Relaxed structures: Ti2TaNi2Al11

Biaxial strain was applied to Ti2TaNi2Al11 in the (100) plane. Positive strain is tensile. The atoms and the rest of the lattice relaxed, so that the only stress is the imposed one.

Ti2TaNi2Al11 (P4mm), +1% biaxial strain in the (100) plane, relaxed in PBE (VASP):
{"group": "Pmm2", "cell": {"a": 3.871, "b": 3.939, "c": 16.026}, "sites": [["Al", "1a", 0, 0, 0.3712], ["Al", "1a", 0, 0, 0.627], ["Al", "1b", 0, 0.5, 0.2413], ["Al", "1b", 0, 0.5, 0.4987], ["Al", "1b", 0, 0.5, 0.758], ["Al", "1b", 0, 0.5, 0.9996], ["Al", "1c", 0.5, 0, 0], ["Al", "1c", 0.5, 0, 0.2406], ["Al", "1c", 0.5, 0, 0.4987], ["Al", "1c", 0.5, 0, 0.7588], ["Al", "1d", 0.5, 0.5, 0.8802], ["Ni", "1a", 0, 0, 0.1349], ["Ni", "1a", 0, 0, 0.8738], ["Ta", "1d", 0.5, 0.5, 0.1203], ["Ti", "1d", 0.5, 0.5, 0.3717], ["Ti", "1d", 0.5, 0.5, 0.6252]]}

Ti2TaNi2Al11 (P4mm), +2% biaxial strain in the (100) plane, relaxed in PBE (VASP):
{"group": "Pmm2", "cell": {"a": 3.843, "b": 3.978, "c": 16.184}, "sites": [["Al", "1a", 0, 0, 0.371], ["Al", "1a", 0, 0, 0.6267], ["Al", "1b", 0, 0.5, 0.2415], ["Al", "1b", 0, 0.5, 0.4987], ["Al", "1b", 0, 0.5, 0.7574], ["Al", "1b", 0, 0.5, 0.9998], ["Al", "1c", 0.5, 0, 0.0006], ["Al", "1c", 0.5, 0, 0.24], ["Al", "1c", 0.5, 0, 0.4987], ["Al", "1c", 0.5, 0, 0.7591], ["Al", "1d", 0.5, 0.5, 0.8802], ["Ni", "1a", 0, 0, 0.1358], ["Ni", "1a", 0, 0, 0.8735], ["Ta", "1d", 0.5, 0.5, 0.1203], ["Ti", "1d", 0.5, 0.5, 0.3717], ["Ti", "1d", 0.5, 0.5, 0.6252]]}

Ti2TaNi2Al11 (P4mm), +3% biaxial strain in the (100) plane, relaxed in PBE (VASP):
{"group": "Pmm2", "cell": {"a": 3.815, "b": 4.017, "c": 16.343}, "sites": [["Al", "1a", 0, 0, 0.3708], ["Al", "1a", 0, 0, 0.6265], ["Al", "1b", 0, 0.5, 0], ["Al", "1b", 0, 0.5, 0.2416], ["Al", "1b", 0, 0.5, 0.4987], ["Al", "1b", 0, 0.5, 0.7568], ["Al", "1c", 0.5, 0, 0.0012], ["Al", "1c", 0.5, 0, 0.2394], ["Al", "1c", 0.5, 0, 0.4986], ["Al", "1c", 0.5, 0, 0.7595], ["Al", "1d", 0.5, 0.5, 0.8802], ["Ni", "1a", 0, 0, 0.1365], ["Ni", "1a", 0, 0, 0.8733], ["Ta", "1d", 0.5, 0.5, 0.1203], ["Ti", "1d", 0.5, 0.5, 0.3715], ["Ti", "1d", 0.5, 0.5, 0.6252]]}

Ti2TaNi2Al11 (P4mm), +3% biaxial strain in the (100) plane, other dimensions held, relaxed in PBE (VASP):
{"group": "Pmm2", "cell": {"a": 3.9, "b": 4.017, "c": 16.343}, "sites": [["Al", "1a", 0, 0, 0.3706], ["Al", "1a", 0, 0, 0.6264], ["Al", "1b", 0, 0.5, 0.0008], ["Al", "1b", 0, 0.5, 0.2406], ["Al", "1b", 0, 0.5, 0.4984], ["Al", "1b", 0, 0.5, 0.7577], ["Al", "1c", 0.5, 0, 0.0015], ["Al", "1c", 0.5, 0, 0.2394], ["Al", "1c", 0.5, 0, 0.4984], ["Al", "1c", 0.5, 0, 0.7592], ["Al", "1d", 0.5, 0.5, 0.8807], ["Ni", "1a", 0, 0, 0.1367], ["Ni", "1a", 0, 0, 0.8731], ["Ta", "1d", 0.5, 0.5, 0.1205], ["Ti", "1d", 0.5, 0.5, 0.3714], ["Ti", "1d", 0.5, 0.5, 0.6248]]}
